Relaxed structures: PtPdSi

Films of PtPdSi with (100) faces were cut to different thicknesses. Each has the bulk's composition, and bare surfaces. Indices refer to the conventional cell of the ordered crystal (I-4m2). On the cubic axes of the simpler crystal in which Pd and Pt aren't told apart, (100) is of the type {110}. The in-plane lattice was held at the bulk's, and all atoms relaxed.

The (100) surface of PtPdSi (I-4m2), 4.0 Å film, relaxed in PBEsol (VASP):
6
Lattice="4.0345 0 0 0 5.5882 0 0 0 15.0178" pbc="T T F"
Pd 0 1.406 6.45
Si 2.017 2.845 6.538
Pt 0 4.132 6.633
Pt 2.017 1.338 8.385
Si 0 0.051 8.48
Pd 2.017 4.2 8.567

The (100) surface of PtPdSi (I-4m2), 4.0 Å film, relaxed in PBE (CP2K):
6
Lattice="4.0817 0 0 0 5.6742 0 0 0 15.0178" pbc="T T F"
Pd 0 1.42 6.401
Si 2.041 2.896 6.533
Pt 0 4.195 6.623
Pt 2.041 1.358 8.394
Si 0 0.059 8.485
Pd 2.041 4.257 8.617

The (100) surface of PtPdSi (I-4m2), 6.1 Å film, relaxed in PBEsol (VASP):
9
Lattice="4.0345 0 0 0 5.5882 0 0 0 17.0355" pbc="T T F"
Si 2.017 2.826 6.523
Pd 0 1.393 6.556
Pt 0 4.107 6.627
Si 0 0.023 8.518
Pt 2.017 1.422 8.518
Pd 2.017 4.256 8.518
Pt 0 4.107 10.409
Pd 0 1.393 10.48
Si 2.017 2.826 10.513

The (100) surface of PtPdSi (I-4m2), 6.1 Å film, relaxed in PBE (CP2K):
9
Lattice="4.0817 0 0 0 5.6742 0 0 0 17.0355" pbc="T T F"
Pd 0 1.403 6.505
Si 2.041 2.873 6.501
Pt 0 4.167 6.6
Si 0 0.03 8.518
Pt 2.041 1.449 8.518
Pd 2.041 4.33 8.518
Pt 0 4.167 10.435
Pd 0 1.403 10.531
Si 2.041 2.873 10.534

The (100) surface of PtPdSi (I-4m2), 8.1 Å film, relaxed in PBEsol (VASP):
12
Lattice="4.0345 0 0 0 5.5882 0 0 0 19.0533" pbc="T T F"
Pd 0 1.396 6.54
Si 2.017 2.822 6.505
Pt 0 4.108 6.635
Si 0 0.015 8.503
Pt 2.017 1.41 8.514
Pd 2.017 4.22 8.577
Pd 0 1.426 10.477
Si 2.017 2.809 10.55
Pt 0 4.204 10.54
Pt 2.017 1.314 12.418
Si 0 0.028 12.548
Pd 2.017 4.19 12.514

The (100) surface of PtPdSi (I-4m2), 8.1 Å film, relaxed in PBE (CP2K):
12
Lattice="4.0817 0 0 0 5.6742 0 0 0 19.0533" pbc="T T F"
Pd 0 1.408 6.475
Si 2.041 2.869 6.473
Pt 0 4.171 6.594
Si 0 0.018 8.485
Pt 2.041 1.434 8.498
Pd 2.041 4.287 8.57
Pd 0 1.45 10.483
Si 2.041 2.855 10.568
Pt 0 4.271 10.555
Pt 2.041 1.333 12.459
Si 0 0.032 12.58
Pd 2.041 4.245 12.579

The (100) surface of PtPdSi (I-4m2), 10.1 Å film, relaxed in PBEsol (VASP):
15
Lattice="4.0345 0 0 0 5.5882 0 0 0 21.071" pbc="T T F"
Si 2.017 2.817 6.496
Pd 0 1.394 6.551
Pt 0 4.104 6.634
Si 0 0.015 8.497
Pt 2.017 1.41 8.524
Pd 2.017 4.219 8.561
Pd 0 1.398 10.536
Si 2.017 2.804 10.536
Pt 0 4.204 10.536
Pt 2.017 1.41 12.547
Pd 2.017 4.219 12.51
Si 0 0.015 12.574
Pt 0 4.104 14.437
Pd 0 1.394 14.52
Si 2.017 2.817 14.575

The (100) surface of PtPdSi (I-4m2), 10.1 Å film, relaxed in PBE (CP2K):
15
Lattice="4.0817 0 0 0 5.6742 0 0 0 21.071" pbc="T T F"
Pd 0 1.404 6.473
Si 2.041 2.862 6.45
Pt 0 4.164 6.582
Si 0 0.02 8.468
Pt 2.041 1.434 8.495
Pd 2.041 4.287 8.54
Pd 0 1.422 10.536
Si 2.041 2.847 10.536
Pt 0 4.272 10.536
Pd 2.041 4.287 12.531
Si 0 0.02 12.603
Pt 2.041 1.434 12.576
Pt 0 4.164 14.489
Pd 0 1.404 14.598
Si 2.041 2.862 14.621
